TiFeSe2F2 (Pm)

This crystal was modelled from MnSeF (P3m1) by replacing 50% of the Mn by Fe in an ordered pattern, then replacing Mn by Ti.

Method
rev-vdW-DF2: plane-wave DFT (VASP), gave the structure

Computing times, on virtual CPUs of a shared Intel Xeon server
Method | k-points | One run
rev-vdW-DF2 (VASP) | 7×11×7 | 3.7 min on 16 CPUs
HSE06 (VASP) | 6×10×6 | 62 min on 16 CPUs
One run is the wall time to compute the 6-atom cell from scratch, at fixed geometry with those k-points, plus any analysis of its bands, orbitals and charges, which differs between methods. HSE06 (VASP) takes its exact exchange from every second k-point along each axis.

An atom moved by 1.0 Å as the cell relaxed, so its bonds may not be those that it was built with. The cell's proportions changed by 81% as it relaxed. The density of states is a broadened average over interpolated bands, and can be 20% or more from the value at the Fermi level itself. The spins were started parallel, and another order may lie lower.

Properties
Formation energy (eV/atom): rev-vdW-DF2 gives −1.554
Spin moment per atom (μB): rev-vdW-DF2 gives 0.66
Volume per atom (Å³): rev-vdW-DF2 gives 17.15
Density of states at E_F (states/eV per atom): rev-vdW-DF2 gives 0.71

It has no band gap in rev-vdW-DF2, and the states at the Fermi level are mainly Fe d. PBEsol+DMFT in the program w2dynamics has no result, as it moved more charge than its fixed density allows.

Structure
The crystal is monoclinic (Pm). Its primitive cell in extended XYZ format, in Å:
6
Lattice="1.3116 0.7573 -4.9182 1.696 -2.9375 0 -5.7301 -3.3083 1.4544" pbc="T T T"
F -4.486 -2.59 0.329
F 0.393 -1.732 -0.698
Ti -4.428 -2.556 -3.231
Fe -2.437 -3.365 0.707
Se -2.379 -3.332 -1.9
Se -0.591 -0.341 -3.551